Relaxed structures: LiFeSO4F

In LiFeSO4F, one S atom in 4 was replaced by V, Nb or Te. All runs used one cell of 32 atoms, in which the atoms and the lattice relaxed.

V substituting for S in LiFeSO4F (P-1), 1 in 4, spin-polarized, relaxed in r2SCAN:
32
Lattice="-4.4662 -5.3468 0.0473 2.9997 -2.4593 6.5167 -2.953 2.9985 6.554" pbc="T T T"
F 0.117 -1.116 1.614
O -2.157 -2.789 2.347
Fe -1.045 -1.202 3.275
O 0.315 -2.731 3.799
O -4.936 -2.432 3.849
O -4.442 -5.173 4.153
Li -3.249 0.207 4.606
Li -2.558 -5.153 4.674
S 0.278 -3.737 4.892
F -2.313 -1.362 4.886
V -4.959 -3.74 4.97
O -1.115 -3.886 5.389
O -2.078 1.455 5.557
O 1.14 -3.35 6.009
O -3.779 -3.499 6.139
Fe -2.213 -2.421 6.542
O -0.528 -1.284 7.144
O -5.705 -1.34 7.198
O -3.353 -0.883 7.61
O -2.614 -6.297 7.651
F -2.004 -3.391 8.222
S -4.695 -1.055 8.219
S 0.491 -1.078 8.187
Li -1.873 0.313 8.362
Li -1.177 -5.042 8.554
O 0.096 0.183 8.879
O 0.488 -2.192 9.173
O -4.629 -2.146 9.233
Fe -3.256 -3.592 9.855
O -2.191 -2.031 10.889
F -4.529 -3.704 11.483
Fe 0.018 0.491 13.04

V substituting for S in LiFeSO4F (P-1), 1 in 4, spin-polarized, relaxed in PBEsol:
32
Lattice="-4.4701 -5.3402 0.0653 3.0075 -2.4822 6.5425 -2.9352 2.9556 6.5415" pbc="T T T"
F 0.083 -1.12 1.621
O -2.165 -2.776 2.364
Fe -1.033 -1.21 3.296
O 0.303 -2.748 3.789
O -4.947 -2.465 3.854
O 0.032 0.128 4.115
Li -3.231 0.183 4.63
Li -2.544 -5.17 4.691
S 0.282 -3.747 4.9
F -2.286 -1.387 4.901
V -4.947 -3.759 4.985
O -1.108 -3.903 5.422
O -2.057 1.43 5.589
O 1.163 -3.34 6.006
O -3.74 -3.51 6.133
Fe -2.211 -2.454 6.561
O -5.713 -1.387 7.212
O -0.534 -1.337 7.185
O -3.343 -0.925 7.6
O -2.601 -6.332 7.675
S -4.687 -1.099 8.229
S 0.508 -1.119 8.215
F -2.021 -3.418 8.261
Li -1.861 0.268 8.342
Li -1.173 -5.082 8.581
O 0.115 0.163 8.893
O 0.517 -2.227 9.221
O -4.613 -2.188 9.252
Fe -3.231 -3.641 9.876
O -2.163 -2.098 10.893
F -4.469 -3.766 11.495
Fe 0.05 0.415 13.047

Nb substituting for S in LiFeSO4F (P-1), 1 in 4, spin-polarized, relaxed in r2SCAN:
32
Lattice="-4.4589 -5.3594 0.0971 2.977 -2.5107 6.5231 -3.0623 3.0401 6.613" pbc="T T T"
F 0.07 -1.093 1.638
O -2.199 -2.839 2.322
Fe -1.09 -1.24 3.295
O 0.27 -2.793 3.793
O -5.007 -2.376 3.9
O 0.05 0.078 4.16
Li -2.501 -5.276 4.578
Li -3.387 0.143 4.698
S 0.226 -3.771 4.911
F -2.363 -1.385 4.887
Nb -5.037 -3.763 5.122
O -1.172 -3.929 5.388
O -2.29 1.409 5.687
O 1.049 -3.335 6.038
O -3.771 -3.455 6.393
Fe 2.893 -2.556 6.491
Fe -2.207 -2.421 6.628
O -5.769 -1.389 7.223
O -0.567 -1.323 7.168
O -2.662 -6.294 7.722
O -3.446 -0.855 7.685
S 0.442 -1.065 8.221
S -4.794 -1.055 8.264
F -1.966 -3.348 8.371
Li -2.019 0.374 8.482
Li -1.235 -5.028 8.626
O 0.007 0.208 8.862
O 0.469 -2.14 9.248
O -4.723 -2.14 9.292
Fe -3.331 -3.574 9.894
O -2.321 -2.029 11.007
F -4.618 -3.762 11.547

Nb substituting for S in LiFeSO4F (P-1), 1 in 4, spin-polarized, relaxed in PBEsol:
32
Lattice="-4.4588 -5.3482 0.1062 2.9895 -2.5264 6.5537 -3.0398 3.0036 6.6065" pbc="T T T"
F 0.046 -1.097 1.644
O -2.202 -2.827 2.331
Fe -1.076 -1.244 3.312
O 0.258 -2.797 3.788
O -5.005 -2.382 3.899
O 0.059 0.05 4.158
Li -2.486 -5.278 4.626
Li -3.369 0.115 4.707
S 0.237 -3.77 4.924
F -2.334 -1.414 4.902
Nb -5.028 -3.77 5.118
O -1.158 -3.937 5.43
O -2.273 1.382 5.702
O 1.08 -3.314 6.039
O -3.739 -3.473 6.366
Fe -2.198 -2.438 6.649
O -5.754 -1.44 7.233
O -0.553 -1.368 7.211
O -3.421 -0.888 7.68
O -2.63 -6.317 7.757
S -4.772 -1.093 8.276
S 0.47 -1.098 8.257
F -1.983 -3.36 8.394
Li -1.996 0.336 8.479
Li -1.223 -5.045 8.649
O 0.033 0.192 8.887
O -4.692 -2.174 9.317
O 0.502 -2.168 9.304
Fe -3.306 -3.604 9.924
O -2.284 -2.074 11.015
F -4.559 -3.803 11.578
Fe -0.125 0.419 13.125

Te substituting for S in LiFeSO4F (P-1), 1 in 4, spin-polarized, relaxed in r2SCAN:
32
Lattice="-5.0429 -5.4537 0.0105 3.2419 -2.3549 6.3543 -3.0585 2.8664 6.3234" pbc="T T T"
F 0.023 -1.061 1.474
O -2.25 -2.808 2.295
Li -4.211 -2.374 2.47
Fe -1.089 -1.153 3.192
O 0.329 -2.691 3.64
O -5.492 -2.597 3.916
O -0.035 0.154 4.081
Li -2.89 -5.029 4.408
Li -3.55 0.064 4.383
S 0.241 -3.74 4.693
F -2.388 -1.338 4.751
O -2.577 1.515 5.074
O -1.138 -3.876 5.17
Te -5.53 -3.908 5.288
O -3.607 -3.652 5.518
O 1.063 -3.364 5.864
Fe 2.807 -2.509 6.122
Fe -2.359 -2.57 6.322
O -5.97 -1.487 6.898
O -0.781 -1.289 7.068
O 1.678 -1.062 7.161
O -3.592 -1.068 7.31
S -4.958 -1.21 7.901
S 0.426 -1.13 7.933
F -2.205 -3.578 8.011
Li -2.067 0.14 8.06
O 0.199 0.147 8.649
O -4.906 -2.311 8.918
O 0.493 -2.285 8.874
Fe -3.604 -3.795 9.588
O -2.318 -2.143 10.454
F -4.98 -3.688 11.16

Te substituting for S in LiFeSO4F (P-1), 1 in 4, spin-polarized, relaxed in PBEsol:
32
Lattice="-5.0929 -5.4928 0.0313 3.2348 -2.3596 6.3593 -3.0507 2.8275 6.3112" pbc="T T T"
F -0.037 -1.093 1.521
O -2.305 -2.837 2.28
Li -4.235 -2.397 2.506
Fe -1.073 -1.139 3.224
O 0.269 -2.706 3.653
O -5.564 -2.648 3.922
O -0.029 0.136 4.111
Li -2.914 -5.055 4.418
Li -3.551 0.05 4.405
S 0.209 -3.775 4.706
F -2.373 -1.363 4.731
O -2.549 1.474 5.114
O -1.166 -3.93 5.214
Te -5.583 -3.938 5.341
O -3.63 -3.639 5.493
O 1.065 -3.42 5.862
Fe 2.789 -2.503 6.126
Fe -2.389 -2.615 6.324
O -5.97 -1.597 6.865
O -0.803 -1.32 7.094
O 1.669 -1.077 7.123
O -3.6 -1.124 7.302
S -4.976 -1.279 7.888
S 0.43 -1.148 7.931
F -2.267 -3.641 8.033
Li -2.138 0.066 8.057
O 0.219 0.142 8.646
O -4.92 -2.38 8.92
O 0.523 -2.3 8.889
Fe -3.645 -3.857 9.586
O -2.346 -2.215 10.418
F -5.012 -3.771 11.109
